Crystal record: MnPd3Au4 (Immm)

MnPd3Au4 was derived from MnPd3Cu4 (Immm) by replacing Cu by Au.

The geometry is from r2SCAN (VASP, 500 eV cutoff) under symmetry constraints. Values from PBEsol (VASP) and the machine-learned potential MACE-MPA-0 follow a separate relaxation.

Computing times, on virtual CPUs of a shared Intel Xeon server
Method | k-points | One run
r2SCAN (VASP) | 9×9×9 | not given
r2SCAN (GPAW) | 9×9×9 | 57 min on 8 CPUs
PBEsol (VASP) | 9×9×9 | not given
MACE-MPA-0 | n/a | under 1 s on 1 CPU
PBEsol+DMFT (w2dynamics) | 10×10×10 | not given
One run is the wall time to compute the 8-atom cell from scratch, at fixed geometry with those k-points, plus any analysis of its bands, orbitals and charges, which differs between methods. DMFT's k-points and times are for primitive cells, which can have fewer atoms, and one run covers its bands and all the iterations of its loop.

The formation energy's elemental references include antiferromagnetic fcc Mn. The density of states is a broadened average over interpolated bands, and can be 20% or more from the value at the Fermi level itself. The spins were started parallel, and another order may lie lower.

Property | r2SCAN | PBEsol | MACE-MPA-0
Formation energy (eV/atom) | −0.253 | −0.142 | −0.170
Spin moment per atom (μB) | 0.60 | 0.57 | n/a
Volume per atom (Å³) | 16.23 | 15.65 | 16.66
Bulk modulus (GPa) | n/a | n/a | 139
Density of states at E_F (states/eV per atom) | 0.33 | 0.38 | n/a

It has no band gap in r2SCAN, and the states at the Fermi level are mainly Pd d and Au d. Dynamical mean-field theory (PBEsol+DMFT in w2dynamics; U = 6 eV and J = 0.76 eV on Mn d; U = 5.1 eV and J = 0.7 eV on Pd d) describes the paramagnet at 600 K. Such results depend on U and J. The paramagnet is a metal whose carriers scatter strongly off the large moments of Mn, so no mass enhancement is given. It has unscreened d moments of up to 4.2 μB.

At 0 K, MACE-MPA-0 finds no imaginary vibration in a supercell of 32 atoms.

The crystal is orthorhombic (Immm). Its primitive cell in extended XYZ format, in Å:
8
Lattice="-3.9873 0 0 0 4.0594 0 1.9936 -2.0297 -8.021" pbc="T T T"
Mn 0 0 0
Au -1.994 2.03 -3.992
Au 0 0 -4.029
Au 0 2.03 -1.923
Au -1.994 0 -6.098
Pd -1.994 2.03 0
Pd 0 2.03 -6.082
Pd -1.994 0 -1.939